Relaxed structures: Ti6Ga2O

In Ti6Ga2O, every O atom was replaced by N, S or Se. Each began in the structure of Ti6Ga2O, and the atoms and the lattice relaxed within its symmetry.

Ti6Ga2O (Fm-3m), relaxed in SG4 (VASP):
{"group": "Fm-3m", "cell": {"a": 8.041}, "sites": [["Ga", "8c", 0.25, 0.25, 0.25], ["O", "4a", 0, 0, 0], ["Ti", "24e", 0, 0, 0.2589]]}

Ti6Ga2O (Fm-3m), relaxed in HISS+SOC (our DFT code):
{"group": "Fm-3m", "cell": {"a": 8.05}, "sites": [["Ga", "8c", 0.25, 0.25, 0.25], ["O", "4a", 0, 0, 0], ["Ti", "24e", 0, 0, 0.261]]}

Ti6Ga2O (Fm-3m), relaxed in optB88-vdW (SIESTA):
{"group": "Fm-3m", "cell": {"a": 8.125}, "sites": [["Ga", "8c", 0.25, 0.25, 0.25], ["O", "4a", 0, 0, 0], ["Ti", "24e", 0, 0, 0.2603]]}

Ti6Ga2N (Fm-3m), relaxed in PBEsol (our DFT code):
{"group": "Fm-3m", "cell": {"a": 8.047}, "sites": [["Ga", "8c", 0.25, 0.25, 0.25], ["N", "4a", 0, 0, 0], ["Ti", "24e", 0, 0, 0.2555]]}

Ti6Ga2N (Fm-3m), relaxed in HSE06 (our DFT code):
{"group": "Fm-3m", "cell": {"a": 8.089}, "sites": [["Ga", "8c", 0.25, 0.25, 0.25], ["N", "4a", 0, 0, 0], ["Ti", "24e", 0, 0, 0.2564]]}

Ti6Ga2N (Fm-3m), relaxed in optB88-vdW (SIESTA):
{"group": "Fm-3m", "cell": {"a": 8.138}, "sites": [["Ga", "8c", 0.25, 0.25, 0.25], ["N", "4a", 0, 0, 0], ["Ti", "24e", 0, 0, 0.2567]]}

Ti6Ga2S (Fm-3m), relaxed in PBEsol (our DFT code):
{"group": "Fm-3m", "cell": {"a": 8.371}, "sites": [["Ga", "8c", 0.25, 0.25, 0.25], ["S", "4a", 0, 0, 0], ["Ti", "24e", 0, 0, 0.2715]]}

Ti6Ga2S (Fm-3m), relaxed in HSE06 (our DFT code):
{"group": "Fm-3m", "cell": {"a": 8.421}, "sites": [["Ga", "8c", 0.25, 0.25, 0.25], ["S", "4a", 0, 0, 0], ["Ti", "24e", 0, 0, 0.2726]]}

Ti6Ga2S (Fm-3m), relaxed in HISS+SOC (our DFT code):
{"group": "Fm-3m", "cell": {"a": 8.388}, "sites": [["Ga", "8c", 0.25, 0.25, 0.25], ["S", "4a", 0, 0, 0], ["Ti", "24e", 0, 0, 0.2725]]}

Ti6Ga2S (Fm-3m), relaxed in optB88-vdW (SIESTA):
{"group": "Fm-3m", "cell": {"a": 8.492}, "sites": [["Ga", "8c", 0.25, 0.25, 0.25], ["S", "4a", 0, 0, 0], ["Ti", "24e", 0, 0, 0.2732]]}

Ti6Ga2Se (Fm-3m), relaxed in PBEsol (our DFT code):
{"group": "Fm-3m", "cell": {"a": 8.538}, "sites": [["Ga", "8c", 0.25, 0.25, 0.25], ["Se", "4a", 0, 0, 0], ["Ti", "24e", 0, 0, 0.2782]]}

Ti6Ga2Se (Fm-3m), relaxed in SG4 (VASP):
{"group": "Fm-3m", "cell": {"a": 8.546}, "sites": [["Ga", "8c", 0.25, 0.25, 0.25], ["Se", "4a", 0, 0, 0], ["Ti", "24e", 0, 0, 0.2779]]}

Ti6Ga2Se (Fm-3m), relaxed in HISS+SOC (our DFT code):
{"group": "Fm-3m", "cell": {"a": 8.555}, "sites": [["Ga", "8c", 0.25, 0.25, 0.25], ["Se", "4a", 0, 0, 0], ["Ti", "24e", 0, 0, 0.279]]}

Ti6Ga2Se (Fm-3m), relaxed in optB88-vdW (SIESTA):
{"group": "Fm-3m", "cell": {"a": 8.69}, "sites": [["Ga", "8c", 0.25, 0.25, 0.25], ["Se", "4a", 0, 0, 0], ["Ti", "24e", 0, 0, 0.2808]]}
